Relaxed structures: Pb3Sn3Se2Te4

One point defect at a time was put into Pb3Sn3Se2Te4: Pb-on-Te antisite (site 2 of 4); Pb vacancy (site 1 of 3). The perfect cell has 36 atoms. Its lattice was held, and the atoms relaxed.

Pb3Sn3Se2Te4 (Cm), relaxed in r2SCAN:
{"group": "Cm", "cell": {"a": 15.115, "b": 4.474, "c": 12.786, "beta": 116.68}, "sites": [["Pb", "2a", 0.187, 0.5, 0.5904], ["Pb", "2a", 0.3281, 0, 0.8969], ["Pb", "2a", 0.3387, 0, 0.4185], ["Se", "2a", 0.1512, 0.5, 0.8391], ["Se", "2a", 0.3402, 0, 0.6743], ["Sn", "2a", 0.0068, 0, 0.7503], ["Sn", "2a", 0.1675, 0.5, 0.0639], ["Sn", "2a", 0.4998, 0.5, 0.2444], ["Te", "2a", 0.0062, 0, 0.5144], ["Te", "2a", 0.1586, 0.5, 0.3362], ["Te", "2a", 0.3254, 0, 0.1664], ["Te", "2a", 0.4904, 0.5, 0.0052]]}

Pb3Sn3Se2Te4 (Cm), relaxed in PBEsol:
{"group": "Cm", "cell": {"a": 14.699, "b": 4.414, "c": 12.526, "beta": 115.69}, "sites": [["Pb", "2a", 0.1852, 0.5, 0.5917], ["Pb", "2a", 0.3211, 0, 0.8971], ["Pb", "2a", 0.3357, 0, 0.4203], ["Se", "2a", 0.1556, 0.5, 0.8376], ["Se", "2a", 0.3471, 0, 0.677], ["Sn", "2a", 0.0031, 0, 0.7495], ["Sn", "2a", 0.1629, 0.5, 0.0659], ["Sn", "2a", 0.4961, 0.5, 0.2459], ["Te", "2a", 0.0102, 0, 0.511], ["Te", "2a", 0.1609, 0.5, 0.3328], ["Te", "2a", 0.3286, 0, 0.1676], ["Te", "2a", 0.4935, 0.5, 0.0036]]}

Pb3Sn3Se2Te4 (Cm), relaxed in r2SCAN+rVV10:
{"group": "Cm", "cell": {"a": 14.876, "b": 4.45, "c": 12.652, "beta": 116.13}, "sites": [["Pb", "2a", 0.1854, 0.5, 0.5907], ["Pb", "2a", 0.3243, 0, 0.8963], ["Pb", "2a", 0.3365, 0, 0.4189], ["Se", "2a", 0.1542, 0.5, 0.8393], ["Se", "2a", 0.3447, 0, 0.6757], ["Sn", "2a", 0.0043, 0, 0.7496], ["Sn", "2a", 0.1646, 0.5, 0.0639], ["Sn", "2a", 0.4974, 0.5, 0.245], ["Te", "2a", 0.0089, 0, 0.5136], ["Te", "2a", 0.1604, 0.5, 0.3353], ["Te", "2a", 0.3272, 0, 0.1668], ["Te", "2a", 0.492, 0.5, 0.005]]}

A neutral Pb-on-Te antisite (site 2 of 4) in Pb3Sn3Se2Te4 (Cm), 36-atom cell, relaxed in r2SCAN:
36
Lattice="7.5573 -6.7115 -0.0798 -7.5573 -6.7115 0.0798 5.6195 0 -11.4852" pbc="T T T"
Te 13.035 -6.712 -11.472
Te 5.433 -8.93 -11.447
Te 5.433 -4.493 -11.447
Sn 7.803 -11.154 -10.79
Sn 7.803 -2.27 -10.79
Sn 7.779 -6.712 -10.739
Te 9.611 -8.93 -9.627
Te 2.063 -6.712 -9.572
Te 9.611 -4.493 -9.627
Sn 4.221 -8.929 -8.682
Sn 4.221 -4.495 -8.682
Sn -3.281 -6.712 -8.478
Te 6.163 -11.186 -7.677
Te 6.109 -6.712 -7.663
Te 6.163 -2.237 -7.677
Pb 0.812 -11.202 -6.588
Pb 0.872 -6.712 -6.639
Pb 0.812 -2.221 -6.588
Te 2.823 -8.966 -5.591
Pb -4.627 -6.712 -5.582
Te 2.823 -4.457 -5.591
Pb -2.428 -8.87 -4.7
Pb 5.064 -6.712 -4.748
Pb -2.428 -4.554 -4.7
Se -0.535 -11.308 -3.685
Se -0.585 -6.712 -3.739
Se -0.535 -2.115 -3.685
Sn 8.828 -6.712 -3.128
Sn 1.547 -8.944 -2.836
Sn 1.547 -4.479 -2.836
Se 3.215 -11.063 -1.854
Se 3.183 -6.712 -1.858
Se 3.215 -2.361 -1.854
Pb 5.487 -8.958 -1.181
Pb -2.044 -6.712 -1.185
Pb 5.487 -4.465 -1.181

A neutral Pb-on-Te antisite (site 2 of 4) in Pb3Sn3Se2Te4 (Cm), 36-atom cell, relaxed in PBEsol:
36
Lattice="7.3495 -6.6217 -0.0274 -7.3495 -6.6217 0.0274 5.3873 0 -11.3086" pbc="T T T"
Te 5.283 -8.828 -11.297
Te 12.667 -6.622 -11.326
Te 5.283 -4.416 -11.297
Sn 7.428 -11.017 -10.556
Sn 7.428 -2.226 -10.556
Sn 7.385 -6.622 -10.534
Te 9.324 -8.817 -9.452
Te 9.324 -4.427 -9.452
Te 2.006 -6.622 -9.423
Sn 3.991 -8.84 -8.517
Sn 11.364 -6.622 -8.5
Sn 3.991 -4.403 -8.517
Te 6.013 -11.037 -7.558
Te 5.942 -6.622 -7.588
Te 6.013 -2.207 -7.558
Pb 8.024 -8.77 -6.501
Pb 0.734 -6.622 -6.517
Pb 8.024 -4.473 -6.501
Te 2.816 -8.853 -5.564
Pb -4.512 -6.622 -5.586
Te 2.816 -4.39 -5.564
Pb -2.456 -8.784 -4.589
Pb 4.842 -6.622 -4.6
Pb -2.456 -4.459 -4.589
Se -0.443 -6.622 -3.651
Se -0.481 -11.068 -3.65
Se -0.481 -2.176 -3.65
Sn 8.685 -6.622 -2.94
Sn 1.376 -8.83 -2.83
Sn 1.376 -4.413 -2.83
Se 3.167 -6.622 -1.862
Se 3.183 -11.009 -1.843
Se 3.183 -2.234 -1.843
Pb -2.11 -6.622 -1.162
Pb 5.211 -8.832 -1.139
Pb 5.211 -4.412 -1.139

A neutral Pb-on-Te antisite (site 2 of 4) in Pb3Sn3Se2Te4 (Cm), 36-atom cell, relaxed in r2SCAN+rVV10:
36
Lattice="7.4376 -6.6749 -0.0532 -7.4376 -6.6749 0.0532 5.491 0 -11.3982" pbc="T T T"
Te 5.336 -8.891 -11.378
Te 12.829 -6.675 -11.421
Te 5.336 -4.459 -11.378
Sn 7.601 -11.095 -10.687
Sn 7.601 -2.254 -10.687
Sn 7.577 -6.675 -10.632
Te 9.441 -8.886 -9.542
Te 2.022 -6.675 -9.508
Te 9.441 -4.464 -9.542
Sn 4.101 -8.89 -8.6
Sn 4.101 -4.46 -8.6
Sn -3.29 -6.675 -8.459
Te 6.069 -11.124 -7.623
Te 6.017 -6.675 -7.613
Te 6.069 -2.226 -7.623
Pb 0.79 -6.675 -6.592
Pb 0.762 -11.17 -6.504
Pb 0.762 -2.18 -6.504
Te 2.817 -8.908 -5.579
Pb -4.559 -6.675 -5.575
Te 2.817 -4.442 -5.579
Pb -2.455 -8.839 -4.663
Pb 4.958 -6.675 -4.66
Pb -2.455 -4.511 -4.663
Se -0.492 -11.212 -3.658
Se -0.505 -6.675 -3.701
Se -0.492 -2.138 -3.658
Sn 8.751 -6.675 -3.011
Sn 1.444 -8.887 -2.839
Sn 1.444 -4.462 -2.839
Se 3.152 -6.675 -1.853
Se 3.182 -11.058 -1.847
Se 3.182 -2.292 -1.847
Pb 5.339 -8.911 -1.158
Pb -2.08 -6.675 -1.188
Pb 5.339 -4.439 -1.158

A neutral Pb vacancy (site 1 of 3) in Pb3Sn3Se2Te4 (Cm), 36-atom cell, relaxed in r2SCAN:
35
Lattice="7.5573 -6.7115 -0.0798 -7.5573 -6.7115 0.0798 5.6195 0 -11.4852" pbc="T T T"
Te 13.019 -6.712 -11.513
Te 5.565 -8.963 -11.435
Te 5.565 -4.46 -11.435
Sn 7.735 -11.106 -10.798
Sn 7.776 -6.712 -10.777
Sn 7.735 -2.317 -10.798
Te 9.64 -8.959 -9.616
Te 2.154 -6.712 -9.637
Te 9.64 -4.464 -9.616
Sn 4.165 -8.866 -8.749
Sn 4.165 -4.557 -8.749
Sn -3.28 -6.712 -8.569
Te 6.106 -11.179 -7.65
Te 6.14 -6.712 -7.658
Te 6.106 -2.244 -7.65
Pb 0.802 -11.148 -6.598
Pb 0.792 -6.712 -6.628
Pb 0.802 -2.275 -6.598
Te 2.854 -8.953 -5.609
Te 2.854 -4.47 -5.609
Te -4.745 -6.712 -5.499
Pb 5.121 -6.712 -4.722
Pb -2.373 -8.855 -4.58
Pb -2.373 -4.569 -4.58
Se -0.521 -6.712 -3.867
Se -0.564 -11.195 -3.698
Se -0.564 -2.228 -3.698
Sn 1.47 -8.937 -2.869
Sn 1.47 -4.486 -2.869
Sn -6.012 -6.712 -2.731
Se 3.115 -11.093 -1.909
Se 3.203 -6.712 -1.861
Se 3.115 -2.331 -1.909
Pb -2.03 -11.115 -1.107
Pb -2.03 -2.308 -1.107

A neutral Pb vacancy (site 1 of 3) in Pb3Sn3Se2Te4 (Cm), 36-atom cell, relaxed in PBEsol:
35
Lattice="7.3495 -6.6217 -0.0274 -7.3495 -6.6217 0.0274 5.3873 0 -11.3086" pbc="T T T"
Te 5.349 -8.845 -11.3
Te 5.349 -4.398 -11.3
Sn 7.383 -11 -10.563
Sn 7.383 -2.244 -10.563
Sn 7.394 -6.622 -10.536
Te 2.041 -6.622 -9.533
Te 9.347 -8.831 -9.437
Te 9.347 -4.413 -9.437
Sn 3.955 -8.766 -8.55
Sn 11.372 -6.622 -8.523
Sn 3.955 -4.477 -8.55
Te 5.957 -11.024 -7.576
Te 6 -6.622 -7.566
Te 5.957 -2.22 -7.576
Pb 0.71 -6.622 -6.557
Pb 0.663 -11.001 -6.465
Pb 0.663 -2.242 -6.465
Te 2.83 -8.843 -5.584
Te -4.551 -6.622 -5.552
Te 2.83 -4.4 -5.584
Pb 4.89 -6.622 -4.577
Pb -2.407 -8.743 -4.487
Pb -2.407 -4.5 -4.487
Se -0.484 -6.622 -3.787
Se -0.478 -11.062 -3.649
Se -0.478 -2.182 -3.649
Sn 1.374 -8.833 -2.808
Sn 1.374 -4.41 -2.808
Sn -5.921 -6.622 -2.748
Se 3.097 -10.941 -1.917
Se 3.189 -6.622 -1.855
Se 3.097 -2.302 -1.917
Pb 5.218 -8.894 -1.112
Pb 5.218 -4.349 -1.112
Te 7.248 -6.622 -0.029

A neutral Pb vacancy (site 1 of 3) in Pb3Sn3Se2Te4 (Cm), 36-atom cell, relaxed in r2SCAN+rVV10:
35
Lattice="7.4376 -6.6749 -0.0532 -7.4376 -6.6749 0.0532 5.491 0 -11.3982" pbc="T T T"
Te 5.441 -8.904 -11.374
Te 12.806 -6.675 -11.425
Te 5.441 -4.446 -11.374
Sn 7.536 -11.069 -10.691
Sn 7.549 -6.675 -10.668
Sn 7.536 -2.28 -10.691
Te 2.1 -6.675 -9.593
Te 9.483 -8.909 -9.527
Te 9.483 -4.441 -9.527
Sn 4.038 -8.832 -8.651
Sn 4.038 -4.518 -8.651
Sn 11.57 -6.675 -8.636
Te 6.022 -11.117 -7.607
Te 6.063 -6.675 -7.608
Te 6.022 -2.233 -7.607
Pb 0.748 -6.675 -6.594
Pb 0.715 -11.09 -6.528
Pb 0.715 -2.259 -6.528
Te 2.846 -8.908 -5.599
Te 2.846 -4.442 -5.599
Te -4.626 -6.675 -5.528
Pb 4.984 -6.675 -4.66
Pb -2.38 -8.798 -4.538
Pb -2.38 -4.551 -4.538
Se -0.497 -6.675 -3.813
Se -0.5 -11.145 -3.672
Se -0.5 -2.205 -3.672
Sn 1.417 -8.921 -2.841
Sn -5.96 -6.675 -2.751
Sn 1.417 -4.429 -2.841
Se 3.116 -11.036 -1.898
Se 3.116 -2.314 -1.898
Se 3.2 -6.675 -1.843
Pb 5.332 -8.964 -1.149
Pb 5.332 -4.385 -1.149
